Relaxed structures: Sn2Si6C7Ge

One point defect at a time was put into Sn2Si6C7Ge: Sn-on-Si antisite (site 4 of 6); Si vacancy (site 6 of 6); Ge-on-Sn antisite (site 1 of 2). The perfect cell has 32 atoms. Its lattice was held, and the atoms relaxed.

A neutral Sn-on-Si antisite (site 4 of 6) in Sn2Si6C7Ge (Cm), 32-atom cell, relaxed in r2SCAN:
32
Lattice="0 -6.547 0 1.493 -3.2735 -5.5534 9.7682 1.6368 5.5121" pbc="T T T"
Si 1.983 -8.181 -4.431
Si 2.01 -4.913 -4.416
C 3.867 -8.182 -3.93
C 3.953 -4.911 -3.884
Sn 6.991 -6.544 -2.169
Sn 6.994 -3.276 -2.169
Si 4.223 -8.187 -2.112
Si 4.27 -4.906 -2.036
Si 0.917 -6.548 -1.81
Si 0.883 -3.273 -1.817
C 5.936 -8.186 -1.478
C 5.978 -4.908 -1.267
Ge 3.064 -6.551 -1.186
Ge 3.039 -3.268 -1.191
Sn 9.394 -1.64 -0.463
Sn 9.341 -4.908 -0.44
C 0.182 -3.269 0.079
C 0.213 -0.005 0.079
Si 6.045 -4.91 0.628
Sn 6.057 -1.637 0.598
Si 3.25 -3.298 1.034
Si 3.251 0.025 1.037
C 7.933 -4.91 1.247
C 5.115 -6.409 1.301
C 5.113 -3.411 1.299
C 8.124 -1.638 1.286
Si 8.512 -6.538 2.2
Si 8.514 -3.283 2.201
C 10.385 -6.532 2.619
C 10.39 -3.289 2.623
C 7.575 -3.271 3.799
C 7.573 -0.004 3.797

A neutral Sn-on-Si antisite (site 4 of 6) in Sn2Si6C7Ge (Cm), 32-atom cell, relaxed in PBEsol:
32
Lattice="0 -6.4952 0 1.4877 -3.2476 -5.5593 9.7635 1.6238 5.5261" pbc="T T T"
Si 1.97 -8.117 -4.432
Si 2 -4.874 -4.416
C 3.849 -8.118 -3.926
C 3.936 -4.872 -3.875
Sn 7.002 -6.49 -2.172
Sn 7.005 -3.253 -2.172
Si 4.233 -8.124 -2.118
Si 4.282 -4.865 -2.036
Si 0.892 -6.496 -1.824
Si 0.853 -3.246 -1.833
C 5.938 -8.121 -1.475
C 5.977 -4.869 -1.258
Ge 3.038 -6.502 -1.17
Ge 3.008 -3.241 -1.174
Sn 9.339 -4.87 -0.423
Sn 9.393 -1.627 -0.449
C 0.19 -3.243 0.077
C 0.222 -0.005 0.076
Si 6.043 -4.871 0.635
Sn 6.056 -1.624 0.598
Si 3.24 -3.269 1.056
Si 3.242 0.022 1.058
C 5.106 -6.361 1.31
C 7.921 -4.871 1.251
C 5.104 -3.382 1.308
C 8.114 -1.625 1.287
Si 8.51 -6.484 2.2
Si 8.512 -3.26 2.201
C 10.383 -6.48 2.612
C 10.389 -3.263 2.615
C 7.585 -3.244 3.807
C 7.583 -0.005 3.805

A neutral Si vacancy (site 6 of 6) in Sn2Si6C7Ge (Cm), 32-atom cell, relaxed in r2SCAN (doubtful: the cell, or its vacuum, may be too small for this result):
31
Lattice="0 -6.547 0 1.493 -3.2735 -5.5534 9.7682 1.6368 5.5121" pbc="T T T"
C 1.667 -6.543 -5.397
C 1.667 -3.271 -5.383
Si 1.973 -8.168 -4.371
Si 1.998 -4.92 -4.346
C 3.945 -8.159 -3.914
C 3.97 -4.933 -3.912
C 0.876 -4.904 -2.732
Sn 7.217 -6.547 -2.257
Sn 6.971 -3.279 -2.179
Si 4.333 -8.143 -2.111
Si 4.308 -4.949 -2.096
Si 0.795 -6.508 -1.746
Si 0.833 -3.299 -1.739
C 5.987 -8.123 -1.368
C 5.975 -4.973 -1.363
Ge 2.982 -6.575 -1.183
Ge 3.047 -3.245 -1.205
Sn 9.317 -5.003 -0.389
Sn 9.31 -1.563 -0.372
Si 6.031 -5.025 0.524
Si 6.024 -1.52 0.522
C 7.75 -5.692 0.968
Si 3.38 -3.266 1.017
C 7.743 -0.858 0.971
Si 3.241 -0.003 1.043
C 5.077 -6.541 1.23
C 5.319 -3.275 1.166
Si 8.463 -0.001 2.421
C 10.341 0.003 2.726
C 7.784 -3.29 3.726
C 7.5 -0.006 3.985

A neutral Si vacancy (site 6 of 6) in Sn2Si6C7Ge (Cm), 32-atom cell, relaxed in PBEsol (doubtful: the cell, or its vacuum, may be too small for this result):
31
Lattice="0 -6.4952 0 1.4877 -3.2476 -5.5593 9.7635 1.6238 5.5261" pbc="T T T"
C 1.663 -6.487 -5.398
C 1.664 -3.244 -5.382
Si 1.967 -8.1 -4.363
Si 1.998 -4.879 -4.343
C 3.93 -8.089 -3.916
C 3.956 -4.899 -3.911
C 0.869 -4.86 -2.739
Sn 7.243 -6.496 -2.264
Sn 6.971 -3.255 -2.192
Si 4.342 -8.068 -2.115
Si 4.309 -4.92 -2.096
Si 0.759 -6.449 -1.746
Si 0.811 -3.268 -1.735
C 5.997 -8.053 -1.373
C 5.981 -4.942 -1.368
Ge 2.953 -6.528 -1.176
Ge 3.035 -3.214 -1.204
Sn 9.31 -4.969 -0.371
Sn 9.3 -1.556 -0.348
Si 6.023 -4.981 0.52
Si 6.014 -1.513 0.519
C 7.735 -5.669 0.965
Si 3.379 -3.239 1.024
C 7.727 -0.834 0.971
Si 3.229 -0.002 1.055
C 5.068 -6.489 1.228
C 5.319 -3.25 1.168
Si 8.462 -0.002 2.439
C 10.337 0.007 2.736
C 7.826 -3.272 3.728
C 7.497 -0.009 4.001

A neutral Ge-on-Sn antisite (site 1 of 2) in Sn2Si6C7Ge (Cm), 32-atom cell, relaxed in r2SCAN:
32
Lattice="0 -6.547 0 1.493 -3.2735 -5.5534 9.7682 1.6368 5.5121" pbc="T T T"
Si 1.985 -8.184 -4.427
Si 2.005 -4.91 -4.422
C 3.953 -8.186 -3.9
C 3.961 -4.908 -3.897
Sn 6.982 -6.547 -2.168
Ge 6.966 -3.274 -2.153
Si 4.296 -8.211 -2.054
Si 4.295 -4.882 -2.052
Si 0.903 -6.548 -1.808
Si 0.867 -3.273 -1.816
C 6.033 -4.824 -1.32
C 6.034 -1.723 -1.321
Ge 3.099 -6.548 -1.191
Ge 3.028 -3.271 -1.195
Sn 9.313 -4.892 -0.465
Sn 9.321 -1.655 -0.468
C 0.168 -3.266 0.077
C 0.18 -0.007 0.073
Si 6.088 -4.891 0.612
Si 6.09 -1.656 0.611
Si 3.301 -3.273 1.026
Si 3.324 0 1.043
C 7.936 -4.905 1.238
C 5.211 -3.274 1.242
C 7.942 -1.642 1.237
C 5.235 -6.547 1.348
Si 8.414 -6.545 2.185
Si 8.47 -3.276 2.185
C 10.324 -6.544 2.632
C 10.368 -3.277 2.615
C 7.57 -3.274 3.8
C 7.408 0 3.762

A neutral Ge-on-Sn antisite (site 1 of 2) in Sn2Si6C7Ge (Cm), 32-atom cell, relaxed in PBEsol:
32
Lattice="0 -6.4952 0 1.4877 -3.2476 -5.5593 9.7635 1.6238 5.5261" pbc="T T T"
Si 1.975 -8.119 -4.427
Si 1.997 -4.871 -4.423
C 3.936 -8.123 -3.895
C 3.945 -4.868 -3.892
Sn 6.989 -6.495 -2.172
Ge 6.968 -3.248 -2.154
Si 4.312 -8.15 -2.058
Si 4.31 -4.84 -2.055
Si 0.881 -6.496 -1.821
Si 0.842 -3.248 -1.829
C 6.035 -4.787 -1.313
C 6.036 -1.708 -1.313
Ge 3.075 -6.497 -1.177
Ge 3.001 -3.245 -1.176
Sn 9.31 -4.852 -0.453
Sn 9.318 -1.643 -0.456
C 0.174 -3.241 0.074
C 0.185 -0.007 0.07
Si 6.083 -4.856 0.617
Si 6.085 -1.639 0.616
Si 3.294 -3.247 1.05
Si 3.319 0 1.064
C 7.926 -4.866 1.24
C 5.204 -3.248 1.247
C 7.933 -1.629 1.239
C 5.231 -6.495 1.356
Si 8.412 -6.493 2.186
Si 8.468 -3.25 2.184
C 10.321 -6.492 2.626
C 10.365 -3.252 2.61
C 7.577 -3.247 3.807
C 7.412 0 3.768
